Relaxed structures: Mg3Sb2

In Mg3Sb2, every Sb atom was replaced by P, As or Bi. Each began in the structure of Mg3Sb2, and the atoms and the lattice relaxed within its symmetry.

Mg3Sb2 (P-3m1), relaxed in PBEsol+D3(BJ) (GPAW):
{"group": "P-3m1", "cell": {"a": 4.481, "c": 7.047}, "sites": [["Mg", "1a", 0, 0, 0], ["Mg", "2d", "1/3", "2/3", 0.368], ["Sb", "2d", "1/3", "2/3", 0.7782]]}

Mg3Sb2 (P-3m1), relaxed in vdW-DF-C09 (SIESTA):
{"group": "P-3m1", "cell": {"a": 4.581, "c": 7.245}, "sites": [["Mg", "1a", 0, 0, 0], ["Mg", "2d", "1/3", "2/3", 0.368], ["Sb", "2d", "1/3", "2/3", 0.776]]}

Mg3P2 (P-3m1), relaxed in r2SCAN (VASP):
{"group": "P-3m1", "cell": {"a": 4.136, "c": 6.528}, "sites": [["Mg", "1a", 0, 0, 0], ["Mg", "2d", "1/3", "2/3", 0.3554], ["P", "2d", "1/3", "2/3", 0.7646]]}

Mg3P2 (P-3m1), relaxed in PBEsol+D3(BJ) (GPAW):
{"group": "P-3m1", "cell": {"a": 4.091, "c": 6.37}, "sites": [["Mg", "1a", 0, 0, 0], ["Mg", "2d", "1/3", "2/3", 0.3553], ["P", "2d", "1/3", "2/3", 0.7703]]}

Mg3P2 (P-3m1), relaxed in vdW-DF-C09 (SIESTA):
{"group": "P-3m1", "cell": {"a": 4.172, "c": 6.523}, "sites": [["Mg", "1a", 0, 0, 0], ["Mg", "2d", "1/3", "2/3", 0.3555], ["P", "2d", "1/3", "2/3", 0.769]]}

Mg3As2 (P-3m1), relaxed in r2SCAN (VASP):
{"group": "P-3m1", "cell": {"a": 4.256, "c": 6.727}, "sites": [["As", "2d", "1/3", "2/3", 0.7671], ["Mg", "1a", 0, 0, 0], ["Mg", "2d", "1/3", "2/3", 0.358]]}

Mg3As2 (P-3m1), relaxed in PBEsol+D3(BJ) (GPAW):
{"group": "P-3m1", "cell": {"a": 4.207, "c": 6.564}, "sites": [["As", "2d", "1/3", "2/3", 0.7733], ["Mg", "1a", 0, 0, 0], ["Mg", "2d", "1/3", "2/3", 0.3584]]}

Mg3As2 (P-3m1), relaxed in vdW-DF-C09 (SIESTA):
{"group": "P-3m1", "cell": {"a": 4.291, "c": 6.722}, "sites": [["As", "2d", "1/3", "2/3", 0.7714], ["Mg", "1a", 0, 0, 0], ["Mg", "2d", "1/3", "2/3", 0.3587]]}

Mg3Bi2 (P-3m1), relaxed in r2SCAN (VASP):
{"group": "P-3m1", "cell": {"a": 4.657, "c": 7.397}, "sites": [["Bi", "2d", "1/3", "2/3", 0.7763], ["Mg", "1a", 0, 0, 0], ["Mg", "2d", "1/3", "2/3", 0.3711]]}

Mg3Bi2 (P-3m1), relaxed in PBEsol+D3(BJ) (GPAW):
{"group": "P-3m1", "cell": {"a": 4.581, "c": 7.202}, "sites": [["Bi", "2d", "1/3", "2/3", 0.7832], ["Mg", "1a", 0, 0, 0], ["Mg", "2d", "1/3", "2/3", 0.3723]]}

Mg3Bi2 (P-3m1), relaxed in vdW-DF-C09 (SIESTA):
{"group": "P-3m1", "cell": {"a": 4.688, "c": 7.403}, "sites": [["Bi", "2d", "1/3", "2/3", 0.7813], ["Mg", "1a", 0, 0, 0], ["Mg", "2d", "1/3", "2/3", 0.3724]]}

Mg3Bi2 (P-3m1), held on the lattice of Mg3Sb2, relaxed in r2SCAN (VASP):
{"group": "P-3m1", "cell": {"a": 4.567, "c": 7.244}, "sites": [["Bi", "2d", "1/3", "2/3", 0.7789], ["Mg", "1a", 0, 0, 0], ["Mg", "2d", "1/3", "2/3", 0.3715]]}

Mg3Bi2 (P-3m1), held on the lattice of Mg3Sb2, relaxed in PBEsol+D3(BJ) (GPAW):
{"group": "P-3m1", "cell": {"a": 4.481, "c": 7.045}, "sites": [["Bi", "2d", "1/3", "2/3", 0.7856], ["Mg", "1a", 0, 0, 0], ["Mg", "2d", "1/3", "2/3", 0.373]]}

Mg3Bi2 (P-3m1), held on the lattice of Mg3Sb2, relaxed in vdW-DF-C09 (SIESTA):
{"group": "P-3m1", "cell": {"a": 4.581, "c": 7.244}, "sites": [["Bi", "2d", "1/3", "2/3", 0.784], ["Mg", "1a", 0, 0, 0], ["Mg", "2d", "1/3", "2/3", 0.3733]]}
